Relaxed structures: Bi2O3

Biaxial strain was applied to Bi2O3 in the (100) plane. Positive strain is tensile. The atoms and the rest of the lattice relaxed, so that the only stress is the imposed one.

Bi2O3 (Pccn), relaxed in HSE06 (our DFT code):
{"group": "Pccn", "cell": {"a": 5.373, "b": 12.665, "c": 5.634}, "sites": [["Bi", "8e", 0.0543, 0.1255, 0.8186], ["O", "4c", 0.25, 0.25, 0.0034], ["O", "8e", 0.1408, 0.0549, 0.1552]]}

Bi2O3 (Pccn), relaxed in LDA (CP2K):
{"group": "Pccn", "cell": {"a": 4.847, "b": 12.585, "c": 5.587}, "sites": [["Bi", "8e", 0.0311, 0.126, 0.8184], ["O", "4c", 0.25, 0.25, 0.0205], ["O", "8e", 0.1, 0.0599, 0.1796]]}

Bi2O3 (Pccn), -3% biaxial strain in the (100) plane, relaxed in r2SCAN (our DFT code) (doubtful: two programs disagree under PBEsol):
{"group": "Pccn", "cell": {"a": 5.307, "b": 12.309, "c": 5.435}, "sites": [["Bi", "8e", 0.0427, 0.1262, 0.8079], ["O", "4c", 0.25, 0.25, 0.0097], ["O", "8e", 0.1259, 0.0569, 0.1704]]}

Bi2O3 (Pccn), -3% biaxial strain in the (100) plane, relaxed in PBEsol (our DFT code) (doubtful: two programs disagree under PBEsol):
{"group": "Pccn", "cell": {"a": 5.136, "b": 12.264, "c": 5.431}, "sites": [["Bi", "8e", 0.0365, 0.1262, 0.8093], ["O", "4c", 0.25, 0.25, 0.0181], ["O", "8e", 0.1102, 0.0592, 0.1818]]}

Bi2O3 (Pccn), -3% biaxial strain in the (100) plane, relaxed in HSE06 (our DFT code):
{"group": "Pccn", "cell": {"a": 5.684, "b": 12.283, "c": 5.464}, "sites": [["Bi", "8e", 0.0591, 0.1251, 0.807], ["O", "4c", 0.25, 0.25, 0.0021], ["O", "8e", 0.1466, 0.0517, 0.1533]]}

Bi2O3 (Pccn), -3% biaxial strain in the (100) plane, relaxed in LDA (CP2K):
{"group": "Pccn", "cell": {"a": 4.993, "b": 12.207, "c": 5.419}, "sites": [["Bi", "8e", 0.0303, 0.1261, 0.8093], ["O", "4c", 0.25, 0.25, 0.0195], ["O", "8e", 0.097, 0.0612, 0.1894]]}

Bi2O3 (Pccn), -1.5% biaxial strain in the (100) plane, relaxed in r2SCAN (our DFT code) (doubtful: two programs disagree under PBEsol):
{"group": "Pccn", "cell": {"a": 5.211, "b": 12.499, "c": 5.519}, "sites": [["Bi", "8e", 0.0422, 0.1262, 0.813], ["O", "4c", 0.25, 0.25, 0.0103], ["O", "8e", 0.1259, 0.0571, 0.1679]]}

Bi2O3 (Pccn), -1.5% biaxial strain in the (100) plane, relaxed in PBEsol (our DFT code) (doubtful: two programs disagree under PBEsol):
{"group": "Pccn", "cell": {"a": 5.061, "b": 12.454, "c": 5.515}, "sites": [["Bi", "8e", 0.0369, 0.1262, 0.8142], ["O", "4c", 0.25, 0.25, 0.0189], ["O", "8e", 0.1115, 0.0587, 0.1777]]}

Bi2O3 (Pccn), -1.5% biaxial strain in the (100) plane, relaxed in HSE06 (our DFT code):
{"group": "Pccn", "cell": {"a": 5.499, "b": 12.473, "c": 5.548}, "sites": [["Bi", "8e", 0.0557, 0.1255, 0.8134], ["O", "4c", 0.25, 0.25, 0.004], ["O", "8e", 0.1427, 0.0536, 0.1554]]}

Bi2O3 (Pccn), -1.5% biaxial strain in the (100) plane, relaxed in LDA (CP2K):
{"group": "Pccn", "cell": {"a": 4.925, "b": 12.396, "c": 5.503}, "sites": [["Bi", "8e", 0.0308, 0.1261, 0.814], ["O", "4c", 0.25, 0.25, 0.0201], ["O", "8e", 0.0993, 0.0604, 0.1838]]}

Bi2O3 (Pccn), +1.5% biaxial strain in the (100) plane, relaxed in r2SCAN (our DFT code) (doubtful: two programs disagree under PBEsol):
{"group": "Pccn", "cell": {"a": 5.029, "b": 12.88, "c": 5.687}, "sites": [["Bi", "8e", 0.0413, 0.1261, 0.8222], ["O", "4c", 0.25, 0.25, 0.0082], ["O", "8e", 0.1263, 0.0578, 0.1628]]}

Bi2O3 (Pccn), +1.5% biaxial strain in the (100) plane, relaxed in PBEsol (our DFT code) (doubtful: two programs disagree under PBEsol):
{"group": "Pccn", "cell": {"a": 4.885, "b": 12.833, "c": 5.683}, "sites": [["Bi", "8e", 0.0368, 0.1259, 0.8228], ["O", "4c", 0.25, 0.25, 0.0183], ["O", "8e", 0.1111, 0.0588, 0.1714]]}

Bi2O3 (Pccn), +1.5% biaxial strain in the (100) plane, relaxed in HSE06 (our DFT code):
{"group": "Pccn", "cell": {"a": 5.254, "b": 12.853, "c": 5.717}, "sites": [["Bi", "8e", 0.053, 0.1256, 0.8234], ["O", "4c", 0.25, 0.25, 0.0014], ["O", "8e", 0.1391, 0.0562, 0.1548]]}

Bi2O3 (Pccn), +1.5% biaxial strain in the (100) plane, relaxed in LDA (CP2K):
{"group": "Pccn", "cell": {"a": 4.765, "b": 12.774, "c": 5.671}, "sites": [["Bi", "8e", 0.0311, 0.1258, 0.8227], ["O", "4c", 0.25, 0.25, 0.0204], ["O", "8e", 0.1006, 0.0596, 0.1759]]}

Bi2O3 (Pccn), +3% biaxial strain in the (100) plane, relaxed in r2SCAN (our DFT code):
{"group": "Pccn", "cell": {"a": 4.941, "b": 13.07, "c": 5.771}, "sites": [["Bi", "8e", 0.0407, 0.126, 0.8263], ["O", "4c", 0.25, 0.25, 0.0053], ["O", "8e", 0.1267, 0.0584, 0.1603]]}

Bi2O3 (Pccn), +3% biaxial strain in the (100) plane, relaxed in PBEsol (our DFT code):
{"group": "Pccn", "cell": {"a": 4.793, "b": 13.023, "c": 5.767}, "sites": [["Bi", "8e", 0.0363, 0.1259, 0.8267], ["O", "4c", 0.25, 0.25, 0.0165], ["O", "8e", 0.1107, 0.0591, 0.1685]]}

Bi2O3 (Pccn), +3% biaxial strain in the (100) plane, relaxed in HSE06 (our DFT code):
{"group": "Pccn", "cell": {"a": 5.161, "b": 13.043, "c": 5.802}, "sites": [["Bi", "8e", 0.0523, 0.1256, 0.8273], ["O", "4c", 0.25, 0.25, 0.4974], ["O", "8e", 0.1387, 0.0574, 0.1532]]}

Bi2O3 (Pccn), +3% biaxial strain in the (100) plane, relaxed in LDA (CP2K):
{"group": "Pccn", "cell": {"a": 4.682, "b": 12.962, "c": 5.754}, "sites": [["Bi", "8e", 0.0309, 0.1258, 0.8266], ["O", "4c", 0.25, 0.25, 0.0196], ["O", "8e", 0.1012, 0.0594, 0.1723]]}

Bi2O3 (Pccn), +3% biaxial strain in the (100) plane, other dimensions held, relaxed in r2SCAN (our DFT code) (doubtful: two programs disagree under PBEsol):
{"group": "Pccn", "cell": {"a": 5.113, "b": 13.07, "c": 5.771}, "sites": [["Bi", "8e", 0.0478, 0.1258, 0.8252], ["O", "4c", 0.25, 0.25, 0.0027], ["O", "8e", 0.1328, 0.0576, 0.1573]]}

Bi2O3 (Pccn), +3% biaxial strain in the (100) plane, other dimensions held, relaxed in PBEsol (our DFT code) (doubtful: two programs disagree under PBEsol):
{"group": "Pccn", "cell": {"a": 4.973, "b": 13.023, "c": 5.767}, "sites": [["Bi", "8e", 0.0439, 0.1257, 0.8262], ["O", "4c", 0.25, 0.25, 0.0144], ["O", "8e", 0.1195, 0.0579, 0.1651]]}

Bi2O3 (Pccn), +3% biaxial strain in the (100) plane, other dimensions held, relaxed in HSE06 (our DFT code):
{"group": "Pccn", "cell": {"a": 5.377, "b": 13.043, "c": 5.802}, "sites": [["Bi", "8e", 0.0607, 0.1252, 0.826], ["O", "4c", 0.25, 0.25, 0.4946], ["O", "8e", 0.1447, 0.0563, 0.1501]]}

Bi2O3 (Pccn), +3% biaxial strain in the (100) plane, other dimensions held, relaxed in LDA (CP2K):
{"group": "Pccn", "cell": {"a": 4.847, "b": 12.962, "c": 5.754}, "sites": [["Bi", "8e", 0.0378, 0.1257, 0.826], ["O", "4c", 0.25, 0.25, 0.0174], ["O", "8e", 0.11, 0.0585, 0.1688]]}
